Crystal record: Hf2NbAl (P4/mmm)

Hf2NbAl was modelled from Hf2ZrAl (P4/mmm) by replacing Zr by Nb.

We optimised the atoms and lattice with plane-wave r2SCAN in our DFT code, keeping the symmetry. For comparison we relaxed it with PBEsol (our DFT code).

Computing times, on virtual CPUs of a shared AMD EPYC server
Method | k-points | One run
r2SCAN (our DFT code) | 9×9×8 | 32 s on 1 CPU
PBEsol (our DFT code) | 9×9×8 | 21 s on 1 CPU
SCAN+rVV10 (VASP) | 9×9×8 | not given
SCAN (VASP) | 9×9×8 | not given
HSE06 (our DFT code) | 7×7×7 | 55 s on 2 CPUs
HISS (our DFT code) | 7×7×7 | 52 s on 2 CPUs
PBEsol+DMFT (w2dynamics) | 14×12×12 | not given
One run is the wall time to compute the 4-atom cell from scratch, at fixed geometry with those k-points, plus any analysis of its bands, orbitals and charges, which differs between methods. DMFT's k-points and times are for primitive cells, which can have fewer atoms, and one run covers its bands and all the iterations of its loop.

The plasma energy is the unscreened one, from the bands' slopes on the Fermi surface, which was sampled on a fine grid of its own, and not on the k-mesh. It is not the plasmon's energy, which is shifted by transitions between bands. Among metals that have been measured, Drude fits to optical data mostly come within 10% of such values for simple and noble metals. They are up to about 40% lower for transition metals and their compounds, and lower still for strongly correlated ones. The mean over directions is a root mean square. Spin-orbit coupling can matter with Hf: in tests on metals with 5d elements, it lowered the plasma energy by 5% typically and 17% at most. The product ρλ of resistivity and mean free path follows from the Fermi surface alone, which was sampled on a fine grid of its own, and not on the k-mesh. It assumes one mean free path λ for all electrons, and gives neither ρ nor λ by itself. The smaller it is, the less resistivity a thin film's or wire's surfaces add. As a guide to real films it is rough: among metals that have been measured, fits to resistivity against thickness match it for some, and are larger for most, at times tenfold. The mean over directions is a harmonic one, and can be far from the value in any one direction: here the values in the basal plane and along c differ by a factor of up to 1.6. Spin-orbit coupling can matter with Hf: in tests on W and Pt, it raised ρλ by 10 to 25%.

data_Hf2NbAl
_symmetry_space_group_name_H-M 'P4/mmm'
_symmetry_Int_Tables_number 123
_cell_length_a 4.413
_cell_length_b 4.413
_cell_length_c 3.96
_cell_angle_alpha 90
_cell_angle_beta 90
_cell_angle_gamma 90
loop_
_atom_site_label
_atom_site_fract_x
_atom_site_fract_y
_atom_site_fract_z
Al1 0.5 0.5 0
Nb1 0 0 0
Hf1 0 0.5 0.5

Method | Formation energy (eV/atom) | Volume per atom (Å³) | Drude plasma energy (mean over directions), in eV | Resistivity times mean free path, ρλ (mean over directions), in 10⁻¹⁶ Ω m²
r2SCAN | −0.219 | 19.28 | 4.07 | 10.3
PBEsol | −0.200 | 18.78 | 4.17 | 9.6

It has no band gap in r2SCAN, and the states at the Fermi level are mainly Hf d and Nb d. It has none in HSE06 or HISS either. Dynamical mean-field theory (PBEsol+DMFT in w2dynamics; U = 3 eV and J = 0.48 eV on Nb d) describes the paramagnet at 600 K. Such results depend on U and J. The paramagnet is a Fermi liquid. It has a mass enhancement of 1.1 and no large unscreened d moment.

At 0 K, PBEsol finds an imaginary vibration in a supercell of 108 atoms, which may only come from too few k-points, though PBEsol in the program VASP finds no imaginary vibration at the zone centre.